Relaxed structures: GeSi5N8

One point defect at a time was put into GeSi5N8: N vacancy (site 2 of 8); Si vacancy (site 3 of 5). The perfect cell has 28 atoms. Its lattice was held, and the atoms relaxed.

A neutral N vacancy (site 2 of 8) in GeSi5N8 (Pm), 28-atom cell, spin-polarized, relaxed in PBE (VASP):
27
Lattice="0 -5.9099 0 7.7179 0 0.0074 -3.8525 2.9549 6.7148" pbc="T T T"
N 5.215 -2.993 0.189
N 5.215 0.039 0.189
Ge 5.309 -1.477 1.166
Si 2.224 -4.432 1.396
Ge 4.889 -4.432 1.383
Si 2.263 -1.477 1.518
N 1.447 -2.974 1.97
N 1.447 0.019 1.97
N -1.011 -4.432 2.242
N -0.914 -1.477 2.243
N 3.83 -1.477 2.302
Si -0.171 -2.986 2.717
Si -0.171 0.031 2.717
Si 4.07 -1.477 4.034
Si 4.121 1.477 4.086
N 0.045 -2.961 4.455
N 4.911 -2.94 4.525
N 0.045 0.006 4.455
N 4.911 -0.015 4.525
N 2.476 -1.477 4.728
N 2.5 1.477 4.773
Si 1.624 -2.939 5.194
Si 1.624 -0.016 5.194
Si -1.352 -2.966 5.493
Si -1.352 0.011 5.493
N -1.476 -1.477 6.391
N -1.411 1.477 6.48

A neutral Si vacancy (site 3 of 5) in GeSi5N8 (Pm), 28-atom cell, spin-polarized, relaxed in PBE (VASP):
27
Lattice="0 -5.9099 0 7.7179 0 0.0074 -3.8525 2.9549 6.7148" pbc="T T T"
N 5.4 -2.96 0.13
N 5.4 0.005 0.13
Ge 5.313 -4.432 1.187
Ge 5.296 -1.477 1.157
Si 2.196 -1.477 1.526
Si 2.165 -4.432 1.575
N 1.357 -2.944 1.998
N 1.357 -0.011 1.998
N 3.777 -4.432 2.17
N 3.796 -1.477 2.248
N -0.978 -4.432 2.335
N -0.984 -1.477 2.296
Si -0.205 -2.946 2.795
Si -0.205 -0.009 2.795
Si 4.026 -1.477 3.992
N 0.01 -2.933 4.514
N 0.01 -0.022 4.514
N 4.944 -2.787 4.566
N 2.419 -1.477 4.638
N 4.944 -0.168 4.566
N 2.341 1.477 4.595
Si 1.648 -2.96 5.116
Si 1.648 0.005 5.116
Si -1.401 -2.948 5.544
Si -1.401 -0.007 5.544
N -1.422 1.477 6.502
N -1.41 -1.477 6.556
